Relaxed structures: CoZnSnO4

One point defect at a time was put into CoZnSnO4: Zn-on-Co antisite; Co-on-Zn antisite; Co interstitial. The perfect cell has 28 atoms. Its lattice was held, and the atoms relaxed.

CoZnSnO4 (Imma), spin-polarized, relaxed in PBEsol:
{"group": "Imma", "cell": {"a": 5.844, "b": 6.259, "c": 8.713}, "sites": [["Co", "4c", 0.25, 0.25, 0.25], ["O", "8h", 0, 0.0168, 0.2355], ["O", "8i", 0.2385, 0.25, 0.0051], ["Sn", "4a", 0, 0, 0], ["Zn", "4e", 0, 0.25, 0.6422]]}

A neutral Zn-on-Co antisite in CoZnSnO4 (Imma), 28-atom cell, spin-polarized, relaxed in PBEsol:
{"group": "P2/m", "cell": {"a": 5.844, "b": 6.259, "c": 8.713, "beta": 90.0}, "sites": [["Co", "1a", 0, 0, 0], ["Co", "1f", 0, 0.5, 0.5], ["Co", "1h", 0.5, 0.5, 0.5], ["O", "2m", 0.0117, 0, 0.2461], ["O", "2m", 0.4877, 0, 0.247], ["O", "2n", 0.0108, 0.5, 0.2555], ["O", "2n", 0.4879, 0.5, 0.2541], ["O", "4o", 0.2459, 0.2336, 0.0153], ["O", "4o", 0.25, 0.2674, 0.4858], ["Sn", "4o", 0.2491, 0.2502, 0.2505], ["Zn", "1d", 0.5, 0, 0], ["Zn", "2m", 0.25, 0, 0.6069], ["Zn", "2n", 0.2492, 0.5, 0.8926]]}

A neutral Zn-on-Co antisite in CoZnSnO4 (Imma), 28-atom cell, spin-polarized, relaxed in r2SCAN:
{"group": "P2/m", "cell": {"a": 5.961, "b": 6.231, "c": 8.69, "beta": 90.0}, "sites": [["Co", "1a", 0, 0, 0], ["Co", "1f", 0, 0.5, 0.5], ["Co", "1h", 0.5, 0.5, 0.5], ["O", "2m", 0.0167, 0, 0.2489], ["O", "2m", 0.4845, 0, 0.2483], ["O", "2n", 0.016, 0.5, 0.2523], ["O", "2n", 0.4838, 0.5, 0.2515], ["O", "4o", 0.2481, 0.2334, 0.0154], ["O", "4o", 0.2502, 0.267, 0.4846], ["Sn", "4o", 0.2498, 0.2502, 0.2499], ["Zn", "1d", 0.5, 0, 0], ["Zn", "2m", 0.2497, 0, 0.6092], ["Zn", "2n", 0.2493, 0.5, 0.8906]]}

A neutral Co-on-Zn antisite in CoZnSnO4 (Imma), 28-atom cell, spin-polarized, relaxed in PBEsol:
28
Lattice="-5.8442 0 0 0 -6.2588 0 0 0 8.7128" pbc="T T T"
Sn 0 -3.126 0.016
O -4.438 -1.565 0.05
O -1.406 -1.565 0.05
Sn 0 -0.004 0.016
Co -2.922 -4.694 1.211
O 0 -2.993 2.058
Co -4.28 -1.565 2.145
Co -1.564 -1.565 2.145
O 0 -0.136 2.058
O -2.922 -3.083 2.303
O -2.922 -0.047 2.303
Zn 0 -4.694 3.095
O -4.304 -1.565 4.299
O -1.54 -1.565 4.299
Sn -2.922 -6.251 4.366
O -4.325 -4.694 4.412
O -1.52 -4.694 4.412
Sn -2.922 -3.138 4.366
Zn 0 -1.565 5.579
O -2.922 -6.15 6.417
O -2.922 -3.238 6.417
Co -4.385 -4.694 6.55
Co -1.459 -4.694 6.55
O 0 -6.161 6.671
O 0 -3.227 6.671
Zn -2.922 -1.565 7.467
O -4.446 -4.694 8.67
O -1.398 -4.694 8.67

A neutral Co-on-Zn antisite in CoZnSnO4 (Imma), 28-atom cell, spin-polarized, relaxed in r2SCAN:
28
Lattice="-5.9607 0 0 0 -6.2308 0 0 0 8.6904" pbc="T T T"
Sn 0 -3.114 0
O -4.566 -1.558 0.015
O -1.395 -1.558 0.015
Sn 0 -0.001 0
Co -2.98 -4.673 1.207
O 0 -3.009 2.04
O 0 -0.106 2.04
Co -4.468 -1.558 2.172
Co -1.493 -1.558 2.172
O -2.98 -3.01 2.308
O -2.98 -0.105 2.308
Zn 0 -4.673 3.125
Sn -2.98 -3.115 4.347
O -4.374 -1.558 4.333
O -1.587 -1.558 4.333
Sn -2.98 0 4.347
O -4.374 -4.673 4.361
O -1.586 -4.673 4.361
Zn 0 -1.558 5.566
O -2.98 -6.124 6.387
O -2.98 -3.222 6.387
Co -4.47 -4.673 6.518
Co -1.49 -4.673 6.518
O 0 -6.125 6.65
O 0 -3.221 6.65
Zn -2.98 -1.558 7.468
O -4.57 -4.673 8.674
O -1.39 -4.673 8.674

A neutral Co interstitial in CoZnSnO4 (Imma), 28-atom cell, spin-polarized, relaxed in PBEsol:
29
Lattice="-5.8442 0 0 0 -6.2588 0 0 0 8.7128" pbc="T T T"
Sn 0 -6.255 0.005
Sn 0 -3.125 0.005
O -4.449 -1.555 0.021
O -1.395 -1.555 0.021
Zn -2.922 -4.681 1.231
O 0 -2.835 2.018
Co -4.252 -1.517 2.131
Co -1.592 -1.517 2.131
O 0 -0.05 2.092
O -2.922 -3.054 2.317
O -2.922 -0.025 2.324
Zn 0 -4.457 2.899
O -4.349 -1.546 4.316
O -1.496 -1.546 4.316
Sn -2.922 -6.255 4.362
Co 0 -6.257 4.356
O -4.349 -4.707 4.407
O -1.495 -4.707 4.407
Sn -2.922 -3.126 4.361
Zn 0 -1.791 5.825
O -2.922 -6.226 6.4
O -2.922 -3.197 6.406
O 0 -6.2 6.631
Co -4.253 -4.734 6.592
Co -1.592 -4.734 6.592
O 0 -3.415 6.704
Zn -2.922 -1.571 7.492
O -4.449 -4.696 8.702
O -1.395 -4.696 8.702

A neutral Co interstitial in CoZnSnO4 (Imma), 28-atom cell, spin-polarized, relaxed in r2SCAN:
29
Lattice="-5.9607 0 0 0 -6.2308 0 0 0 8.6904" pbc="T T T"
Sn 0 -6.227 0.005
O -4.57 -4.672 0.025
O -1.39 -4.672 0.025
Sn 0 -3.112 0.005
Zn -2.98 -4.661 1.226
O 0 -2.854 2.005
Co -4.422 -1.51 2.138
Co -1.539 -1.51 2.138
O 0 -0.037 2.068
O -2.98 -3.01 2.316
O -2.98 -0.071 2.317
Zn 0 -4.443 2.929
Sn -2.98 -6.227 4.35
O -4.398 -1.546 4.343
O -1.562 -1.546 4.343
Co 0 -6.227 4.351
O -4.398 -4.677 4.357
O -1.562 -4.677 4.357
Sn -2.98 -3.112 4.35
Zn 0 -1.78 5.771
O -2.98 -6.153 6.383
O -2.98 -3.213 6.384
O 0 -6.186 6.632
Co -4.422 -4.714 6.562
Co -1.539 -4.714 6.562
O 0 -3.37 6.695
Zn -2.98 -1.562 7.474
O -4.57 -1.551 8.675
O -1.39 -1.551 8.675
